Relaxed structures: Hf2MoRu

In Hf2MoRu, one Ru atom in 8 was replaced by Mn, Ni or Au. All runs used one cell of 32 atoms, in which the atoms and the lattice relaxed.

Hf2MoRu (P4/mmm), relaxed in SG4 (VASP):
{"group": "P4/mmm", "cell": {"a": 3.227, "c": 6.567}, "sites": [["Hf", "2g", 0, 0, 0.2556], ["Mo", "1c", 0.5, 0.5, 0], ["Ru", "1d", 0.5, 0.5, 0.5]]}

Hf2MoRu (P4/mmm), relaxed in r2SCAN+rVV10 (our DFT code):
{"group": "P4/mmm", "cell": {"a": 3.239, "c": 6.602}, "sites": [["Hf", "2g", 0, 0, 0.2558], ["Mo", "1c", 0.5, 0.5, 0], ["Ru", "1d", 0.5, 0.5, 0.5]]}

Mn substituting for Ru in Hf2MoRu (P4/mmm), 1 in 8, relaxed in r2SCAN (our DFT code):
{"group": "I4/mmm", "cell": {"a": 9.177, "c": 13.23}, "sites": [["Hf", "16n", 0, 0.2483, 0.1208], ["Hf", "16n", 0, 0.25, 0.3778], ["Mn", "2a", 0, 0, 0], ["Mo", "4d", 0, 0.5, 0.25], ["Mo", "4e", 0, 0, 0.2486], ["Mo", "8f", 0.25, 0.25, 0.25], ["Ru", "2b", 0, 0, 0.5], ["Ru", "4c", 0, 0.5, 0], ["Ru", "8h", 0.2499, 0.2499, 0.5]]}

Mn substituting for Ru in Hf2MoRu (P4/mmm), 1 in 8, relaxed in PBEsol (our DFT code):
{"group": "I4/mmm", "cell": {"a": 9.118, "c": 13.102}, "sites": [["Hf", "16n", 0, 0.2487, 0.1212], ["Hf", "16n", 0, 0.2499, 0.3774], ["Mn", "2a", 0, 0, 0], ["Mo", "4d", 0, 0.5, 0.25], ["Mo", "4e", 0, 0, 0.2482], ["Mo", "8f", 0.25, 0.25, 0.25], ["Ru", "2b", 0, 0, 0.5], ["Ru", "4c", 0, 0.5, 0], ["Ru", "8h", 0.2499, 0.2499, 0.5]]}

Mn substituting for Ru in Hf2MoRu (P4/mmm), 1 in 8, relaxed in SG4 (VASP):
{"group": "I4/mmm", "cell": {"a": 9.116, "c": 13.108}, "sites": [["Hf", "16n", 0, 0.2486, 0.121], ["Hf", "16n", 0, 0.2499, 0.3776], ["Mn", "2a", 0, 0, 0], ["Mo", "4d", 0, 0.5, 0.25], ["Mo", "4e", 0, 0, 0.2482], ["Mo", "8f", 0.25, 0.25, 0.25], ["Ru", "2b", 0, 0, 0.5], ["Ru", "4c", 0, 0.5, 0], ["Ru", "8h", 0.2499, 0.2499, 0.5]]}

Mn substituting for Ru in Hf2MoRu (P4/mmm), 1 in 8, relaxed in r2SCAN+rVV10 (our DFT code):
{"group": "I4/mmm", "cell": {"a": 9.148, "c": 13.184}, "sites": [["Hf", "16n", 0, 0.2483, 0.1208], ["Hf", "16n", 0, 0.25, 0.3778], ["Mn", "2a", 0, 0, 0], ["Mo", "4d", 0, 0.5, 0.25], ["Mo", "4e", 0, 0, 0.2486], ["Mo", "8f", 0.25, 0.25, 0.25], ["Ru", "2b", 0, 0, 0.5], ["Ru", "4c", 0, 0.5, 0], ["Ru", "8h", 0.2499, 0.2499, 0.5]]}

Ni substituting for Ru in Hf2MoRu (P4/mmm), 1 in 8, relaxed in r2SCAN (our DFT code):
{"group": "I4/mmm", "cell": {"a": 9.192, "c": 13.203}, "sites": [["Hf", "16n", 0, 0.2501, 0.3772], ["Hf", "16n", 0, 0.2503, 0.1222], ["Mo", "4d", 0, 0.5, 0.25], ["Mo", "4e", 0, 0, 0.2489], ["Mo", "8f", 0.25, 0.25, 0.25], ["Ni", "2a", 0, 0, 0], ["Ru", "2b", 0, 0, 0.5], ["Ru", "4c", 0, 0.5, 0], ["Ru", "8h", 0.2497, 0.2497, 0]]}

Ni substituting for Ru in Hf2MoRu (P4/mmm), 1 in 8, relaxed in PBEsol (our DFT code):
{"group": "I4/mmm", "cell": {"a": 9.132, "c": 13.081}, "sites": [["Hf", "16n", 0, 0.25, 0.1222], ["Hf", "16n", 0, 0.2501, 0.377], ["Mo", "4d", 0, 0.5, 0.25], ["Mo", "4e", 0, 0, 0.249], ["Mo", "8f", 0.25, 0.25, 0.25], ["Ni", "2a", 0, 0, 0], ["Ru", "2b", 0, 0, 0.5], ["Ru", "4c", 0, 0.5, 0], ["Ru", "8h", 0.25, 0.25, 0.5]]}

Ni substituting for Ru in Hf2MoRu (P4/mmm), 1 in 8, relaxed in SG4 (VASP):
{"group": "I4/mmm", "cell": {"a": 9.13, "c": 13.086}, "sites": [["Hf", "16n", 0, 0.25, 0.1221], ["Hf", "16n", 0, 0.2502, 0.3772], ["Mo", "4d", 0, 0.5, 0.25], ["Mo", "4e", 0, 0, 0.2492], ["Mo", "8f", 0.25, 0.25, 0.25], ["Ni", "2a", 0, 0, 0], ["Ru", "2b", 0, 0, 0.5], ["Ru", "4c", 0, 0.5, 0], ["Ru", "8h", 0.2499, 0.2499, 0.5]]}

Ni substituting for Ru in Hf2MoRu (P4/mmm), 1 in 8, relaxed in r2SCAN+rVV10 (our DFT code):
{"group": "I4/mmm", "cell": {"a": 9.162, "c": 13.156}, "sites": [["Hf", "16n", 0, 0.2501, 0.3772], ["Hf", "16n", 0, 0.2502, 0.1221], ["Mo", "4d", 0, 0.5, 0.25], ["Mo", "4e", 0, 0, 0.2489], ["Mo", "8f", 0.25, 0.25, 0.25], ["Ni", "2a", 0, 0, 0], ["Ru", "2b", 0, 0, 0.5], ["Ru", "4c", 0, 0.5, 0], ["Ru", "8h", 0.2498, 0.2498, 0]]}

Au substituting for Ru in Hf2MoRu (P4/mmm), 1 in 8, relaxed in r2SCAN (our DFT code):
{"group": "I4/mmm", "cell": {"a": 9.235, "c": 13.227}, "sites": [["Au", "2a", 0, 0, 0], ["Hf", "16n", 0, 0.2494, 0.3774], ["Hf", "16n", 0, 0.2553, 0.1247], ["Mo", "4d", 0, 0.5, 0.25], ["Mo", "4e", 0, 0, 0.2491], ["Mo", "8f", 0.25, 0.25, 0.25], ["Ru", "2b", 0, 0, 0.5], ["Ru", "4c", 0, 0.5, 0], ["Ru", "8h", 0.2491, 0.2491, 0.5]]}

Au substituting for Ru in Hf2MoRu (P4/mmm), 1 in 8, relaxed in PBEsol (our DFT code):
{"group": "I4/mmm", "cell": {"a": 9.175, "c": 13.102}, "sites": [["Au", "2a", 0, 0, 0], ["Hf", "16n", 0, 0.2494, 0.3772], ["Hf", "16n", 0, 0.2549, 0.1247], ["Mo", "4d", 0, 0.5, 0.25], ["Mo", "4e", 0, 0, 0.2491], ["Mo", "8f", 0.25, 0.25, 0.25], ["Ru", "2b", 0, 0, 0.5], ["Ru", "4c", 0, 0.5, 0], ["Ru", "8h", 0.249, 0.249, 0.5]]}

Au substituting for Ru in Hf2MoRu (P4/mmm), 1 in 8, relaxed in SG4 (VASP):
{"group": "I4/mmm", "cell": {"a": 9.172, "c": 13.107}, "sites": [["Au", "2a", 0, 0, 0], ["Hf", "16n", 0, 0.2494, 0.3773], ["Hf", "16n", 0, 0.2549, 0.1245], ["Mo", "4d", 0, 0.5, 0.25], ["Mo", "4e", 0, 0, 0.2491], ["Mo", "8f", 0.25, 0.25, 0.25], ["Ru", "2b", 0, 0, 0.5], ["Ru", "4c", 0, 0.5, 0], ["Ru", "8h", 0.249, 0.249, 0.5]]}

Au substituting for Ru in Hf2MoRu (P4/mmm), 1 in 8, relaxed in r2SCAN+rVV10 (our DFT code):
{"group": "I4/mmm", "cell": {"a": 9.205, "c": 13.18}, "sites": [["Au", "2a", 0, 0, 0], ["Hf", "16n", 0, 0.2494, 0.3774], ["Hf", "16n", 0, 0.2551, 0.1246], ["Mo", "4d", 0, 0.5, 0.25], ["Mo", "4e", 0, 0, 0.2491], ["Mo", "8f", 0.25, 0.25, 0.25], ["Ru", "2b", 0, 0, 0.5], ["Ru", "4c", 0, 0.5, 0], ["Ru", "8h", 0.2492, 0.2492, 0.5]]}
